Relaxed structures: SrCa2As2

In SrCa2As2, one Ca atom in 12 was replaced by Mg, Lu or Bi. All runs used one cell of 30 atoms, in which the atoms and the lattice relaxed.

SrCa2As2 (P-3m1), relaxed in r2SCAN+D3(BJ)-ATM:
{"group": "P-3m1", "cell": {"a": 4.793, "c": 7.568}, "sites": [["As", "2d", "1/3", "2/3", 0.7573], ["Ca", "2d", "1/3", "2/3", 0.3533], ["Sr", "1a", 0, 0, 0]]}

SrCa2As2 (P-3m1), relaxed in HSE06:
{"group": "P-3m1", "cell": {"a": 4.821, "c": 7.639}, "sites": [["As", "2d", "1/3", "2/3", 0.7571], ["Ca", "2d", "1/3", "2/3", 0.3532], ["Sr", "1a", 0, 0, 0]]}

SrCa2As2 (P-3m1), relaxed in r2SCAN0:
{"group": "P-3m1", "cell": {"a": 4.811, "c": 7.629}, "sites": [["As", "2d", "1/3", "2/3", 0.2436], ["Ca", "2d", "1/3", "2/3", 0.6466], ["Sr", "1a", 0, 0, 0]]}

Mg substituting for Ca in SrCa2As2 (P-3m1), 1 in 12, relaxed in r2SCAN:
{"group": "P31m", "cell": {"a": 8.279, "c": 15.251}, "sites": [["As", "1a", 0, 0, 0.3742], ["As", "1a", 0, 0, 0.8768], ["As", "2b", "1/3", "2/3", 0.3762], ["As", "2b", "1/3", "2/3", 0.8808], ["As", "3c", 0, 0.3171, 0.1247], ["As", "3c", 0, 0.3334, 0.6211], ["Ca", "1a", 0, 0, 0.6768], ["Ca", "2b", "1/3", "2/3", 0.1766], ["Ca", "2b", "1/3", "2/3", 0.6772], ["Ca", "3c", 0, 0.3287, 0.3205], ["Ca", "3c", 0, 0.3349, 0.8235], ["Mg", "1a", 0, 0, 0.1804], ["Sr", "3c", 0, 0.6643, 0.4982], ["Sr", "3c", 0, 0.675, 0.0021]]}

Mg substituting for Ca in SrCa2As2 (P-3m1), 1 in 12, relaxed in PBEsol:
{"group": "P31m", "cell": {"a": 8.226, "c": 14.976}, "sites": [["As", "1a", 0, 0, 0.3757], ["As", "1a", 0, 0, 0.8781], ["As", "2b", "1/3", "2/3", 0.3775], ["As", "2b", "1/3", "2/3", 0.8824], ["As", "3c", 0, 0.3182, 0.123], ["As", "3c", 0, 0.3333, 0.6196], ["Ca", "1a", 0, 0, 0.6763], ["Ca", "2b", "1/3", "2/3", 0.1757], ["Ca", "2b", "1/3", "2/3", 0.6767], ["Ca", "3c", 0, 0.3289, 0.321], ["Ca", "3c", 0, 0.3349, 0.8243], ["Mg", "1a", 0, 0, 0.1803], ["Sr", "3c", 0, 0.6643, 0.4982], ["Sr", "3c", 0, 0.6747, 0.0022]]}

Mg substituting for Ca in SrCa2As2 (P-3m1), 1 in 12, relaxed in r2SCAN+D3(BJ)-ATM:
{"group": "P31m", "cell": {"a": 8.248, "c": 15.121}, "sites": [["As", "1a", 0, 0, 0.3744], ["As", "1a", 0, 0, 0.8772], ["As", "2b", "1/3", "2/3", 0.3767], ["As", "2b", "1/3", "2/3", 0.8813], ["As", "3c", 0, 0.3171, 0.1242], ["As", "3c", 0, 0.3334, 0.6206], ["Ca", "1a", 0, 0, 0.6767], ["Ca", "2b", "1/3", "2/3", 0.1763], ["Ca", "2b", "1/3", "2/3", 0.6771], ["Ca", "3c", 0, 0.329, 0.3207], ["Ca", "3c", 0, 0.3348, 0.8237], ["Mg", "1a", 0, 0, 0.1805], ["Sr", "3c", 0, 0.6646, 0.4982], ["Sr", "3c", 0, 0.6744, 0.0022]]}

Mg substituting for Ca in SrCa2As2 (P-3m1), 1 in 12, relaxed in HSE06:
{"group": "P31m", "cell": {"a": 8.297, "c": 15.256}, "sites": [["As", "1a", 0, 0, 0.3747], ["As", "1a", 0, 0, 0.877], ["As", "2b", "1/3", "2/3", 0.3765], ["As", "2b", "1/3", "2/3", 0.8814], ["As", "3c", 0, 0.3167, 0.1245], ["As", "3c", 0, 0.3335, 0.6207], ["Ca", "1a", 0, 0, 0.6765], ["Ca", "2b", "1/3", "2/3", 0.1762], ["Ca", "2b", "1/3", "2/3", 0.6769], ["Ca", "3c", 0, 0.3285, 0.3206], ["Ca", "3c", 0, 0.3351, 0.8238], ["Mg", "1a", 0, 0, 0.1806], ["Sr", "3c", 0, 0.6642, 0.4981], ["Sr", "3c", 0, 0.6759, 0.0021]]}

Mg substituting for Ca in SrCa2As2 (P-3m1), 1 in 12, relaxed in r2SCAN0:
{"group": "P31m", "cell": {"a": 8.278, "c": 15.238}, "sites": [["As", "1a", 0, 0, 0.3742], ["As", "1a", 0, 0, 0.8767], ["As", "2b", "1/3", "2/3", 0.3762], ["As", "2b", "1/3", "2/3", 0.8809], ["As", "3c", 0, 0.3165, 0.1248], ["As", "3c", 0, 0.3335, 0.6211], ["Ca", "1a", 0, 0, 0.6766], ["Ca", "2b", "1/3", "2/3", 0.1763], ["Ca", "2b", "1/3", "2/3", 0.677], ["Ca", "3c", 0, 0.3287, 0.3206], ["Ca", "3c", 0, 0.335, 0.8236], ["Mg", "1a", 0, 0, 0.1805], ["Sr", "3c", 0, 0.6644, 0.4981], ["Sr", "3c", 0, 0.6754, 0.0021]]}

Lu substituting for Ca in SrCa2As2 (P-3m1), 1 in 12, relaxed in r2SCAN:
{"group": "P31m", "cell": {"a": 8.289, "c": 15.288}, "sites": [["As", "1a", 0, 0, 0.3694], ["As", "1a", 0, 0, 0.8779], ["As", "2b", "1/3", "2/3", 0.3795], ["As", "2b", "1/3", "2/3", 0.88], ["As", "3c", 0, 0.3184, 0.1245], ["As", "3c", 0, 0.3327, 0.6201], ["Ca", "1a", 0, 0, 0.6774], ["Ca", "2b", "1/3", "2/3", 0.1783], ["Ca", "2b", "1/3", "2/3", 0.6766], ["Ca", "3c", 0, 0.3335, 0.8213], ["Ca", "3c", 0, 0.3376, 0.3246], ["Lu", "1a", 0, 0, 0.1815], ["Sr", "3c", 0, 0.6657, 0.4998], ["Sr", "3c", 0, 0.6681, 0.9981]]}

Lu substituting for Ca in SrCa2As2 (P-3m1), 1 in 12, relaxed in PBEsol:
{"group": "P31m", "cell": {"a": 8.235, "c": 14.994}, "sites": [["As", "1a", 0, 0, 0.3707], ["As", "1a", 0, 0, 0.8796], ["As", "2b", "1/3", "2/3", 0.3809], ["As", "2b", "1/3", "2/3", 0.8816], ["As", "3c", 0, 0.3188, 0.123], ["As", "3c", 0, 0.3327, 0.6183], ["Ca", "1a", 0, 0, 0.6769], ["Ca", "2b", "1/3", "2/3", 0.1774], ["Ca", "2b", "1/3", "2/3", 0.6758], ["Ca", "3c", 0, 0.3334, 0.8219], ["Ca", "3c", 0, 0.3377, 0.3255], ["Lu", "1a", 0, 0, 0.1807], ["Sr", "3c", 0, 0.6662, 0.4998], ["Sr", "3c", 0, 0.6676, 0.9983]]}

Lu substituting for Ca in SrCa2As2 (P-3m1), 1 in 12, relaxed in r2SCAN+D3(BJ)-ATM:
{"group": "P31m", "cell": {"a": 8.258, "c": 15.155}, "sites": [["As", "1a", 0, 0, 0.37], ["As", "1a", 0, 0, 0.8784], ["As", "2b", "1/3", "2/3", 0.3799], ["As", "2b", "1/3", "2/3", 0.8804], ["As", "3c", 0, 0.3188, 0.1239], ["As", "3c", 0, 0.3327, 0.6195], ["Ca", "1a", 0, 0, 0.6773], ["Ca", "2b", "1/3", "2/3", 0.1781], ["Ca", "2b", "1/3", "2/3", 0.6764], ["Ca", "3c", 0, 0.3334, 0.8214], ["Ca", "3c", 0, 0.3377, 0.3249], ["Lu", "1a", 0, 0, 0.1812], ["Sr", "3c", 0, 0.6661, 0.4998], ["Sr", "3c", 0, 0.6675, 0.9983]]}
